Orthorhombic In3Al2P2Sb3 from first principles

This crystal was derived from In3Al2As2Sb3 (Imm2; itself made from InSb by substitution) by replacing As by P.

Method
VASP relaxed the cell in PBE, with PBE PAW potentials (Al, P, In_d, Sb), a 520 eV cutoff, Gaussian smearing of 0.1 eV. That geometry also served for r2SCAN (VASP). A copy was also relaxed with the machine-learned potential PET-OMat-S.

Computing times, on virtual CPUs of a shared server
Method | k-points | One run
PBE (VASP) | 7×7×7 | 2.7 min on 4 CPUs
r2SCAN (VASP) | 7×7×7 | 21 min on 4 CPUs
PET-OMat-S | n/a | under 1 s on 1 CPU
One run is the wall time to compute the 10-atom cell from scratch, at fixed geometry with those k-points, plus any analysis of its bands, orbitals and charges, which differs between methods.

The formation energy's elemental references include orthorhombic P.

Structure
{"space_group": "Imm2 (No. 44)", "abc_angstrom": [4.358, 4.389, 31.035], "angles": [90, 90, 90], "sites": [["Al", "2a", 0, 0, 0.0046], ["Al", "2a", 0, 0, 0.404], ["P", "2b", 0.5, 0, 0.2506], ["P", "2b", 0.5, 0, 0.0434], ["In", "2a", 0, 0, 0.5903], ["In", "2a", 0, 0, 0.2038], ["In", "2a", 0, 0, 0.7969], ["Sb", "2b", 0, 0.5, 0.1473], ["Sb", "2b", 0, 0.5, 0.3544], ["Sb", "2b", 0.5, 0, 0.4547]]}

Stability
At 0 K, PET-OMat-S finds no imaginary vibration in a supercell of 40 atoms.

Properties
Property | Method and value
Band gap (eV) | PBE gives 0.09, r2SCAN gives 0.47
Formation energy (eV/atom) | PBE gives −0.166, PET-OMat-S gives −0.160
Volume per atom (Å³) | PBE gives 29.68, PET-OMat-S gives 29.72
Bulk modulus (GPa) | PET-OMat-S gives 49
Harmonic-mean electron mass (m_e) | r2SCAN gives 0.063

The PBE gap is so narrow that the bands may be crossed or inverted.